Computed properties of TaTi3CN (Imm2)

This crystal was modelled from TaMo3CN (Imm2; itself made from Mo2N by substitution) by replacing Mo by Ti.

Method
The geometry is from r2SCAN (our DFT code, 500 eV cutoff) under symmetry constraints. Values from PBEsol (our DFT code) follow a separate relaxation.

Computing times, on virtual CPUs of a shared AMD EPYC server
Method | k-points | One run
r2SCAN (our DFT code) | 12×12×12 | 1.9 min on 1 CPU
PBEsol (our DFT code) | 12×12×12 | 71 s on 1 CPU
OFR2 (VASP) | 12×12×12 | not given
r2SCAN+SOC (our DFT code) | 12×12×12 | 2.7 min on 2 CPUs
HSE06 (our DFT code) | 10×10×10 | 43 s on 8 CPUs
HSEsol+SOC (our DFT code) | 10×10×10 | 4.6 min on 16 CPUs
PBEsol+DMFT (w2dynamics) | 10×10×10 | not given
One run is the wall time to compute the 6-atom cell from scratch, at fixed geometry with those k-points, plus any analysis of its bands, orbitals and charges, which differs between methods. DMFT's k-points and times are for primitive cells, which can have fewer atoms, and one run covers its bands and all the iterations of its loop.

The formation energy's elemental references include diamond-cubic C. The plasma energy is the unscreened one, from the bands' slopes on the Fermi surface, which was sampled on a fine grid of its own, and not on the k-mesh. It is not the plasmon's energy, which is shifted by transitions between bands. Among metals that have been measured, Drude fits to optical data mostly come within 10% of such values for simple and noble metals. They are up to about 40% lower for transition metals and their compounds, and lower still for strongly correlated ones. The mean over directions is a root mean square. Spin-orbit coupling can matter with Ta: in tests on metals with 5d elements, it lowered the plasma energy by 5% typically and 17% at most. The product ρλ of resistivity and mean free path follows from the Fermi surface alone, which was sampled on a fine grid of its own, and not on the k-mesh. It assumes one mean free path λ for all electrons, and gives neither ρ nor λ by itself. The smaller it is, the less resistivity a thin film's or wire's surfaces add. As a guide to real films it is rough: among metals that have been measured, fits to resistivity against thickness match it for some, and are larger for most, at times tenfold. The mean over directions is a harmonic one. Spin-orbit coupling can matter with Ta: in tests on W and Pt, it raised ρλ by 10 to 25%.

Properties
Property | Method and value
Formation energy (eV/atom) | r2SCAN gives −1.032, PBEsol gives −1.002
Volume per atom (Å³) | r2SCAN gives 13.20, PBEsol gives 12.95
Drude plasma energy (mean over directions), in eV | r2SCAN gives 3.01, PBEsol gives 2.96
Resistivity times mean free path, ρλ (mean over directions), in 10⁻¹⁶ Ω m² | r2SCAN gives 18.8, PBEsol gives 19.2

It has no band gap in r2SCAN, and the states at the Fermi level are mainly Ti d. It has none in HSE06 or HSEsol+SOC either. Dynamical mean-field theory (PBEsol+DMFT in w2dynamics; U = 4.6 eV and J = 0.57 eV on Ti d; a static U of 6 eV on N p) describes the paramagnet at 600 K. Such results depend on U and J, and some true Mott insulators stay metals. The paramagnet is a Fermi liquid. It has a mass enhancement of 1.1 and no large unscreened d moment.

Stability
At 0 K, PBEsol finds an imaginary vibration in a supercell of 384 atoms, which may only come from too few k-points.

Structure
The crystal is orthorhombic (Imm2). Its primitive cell in POSCAR format:
TaTi3CN
1.0
-2.0876 2.13 4.4526
2.0876 -2.13 4.4526
2.0876 2.13 -4.4526
C N Ti Ta
1 1 3 1
Direct
0.4992 0.4992 0
0.7486 0.2486 0.5
0.5202 0.0202 0.5
0.2644 0.2644 0
0.7341 0.7341 0
0.9835 0.4835 0.5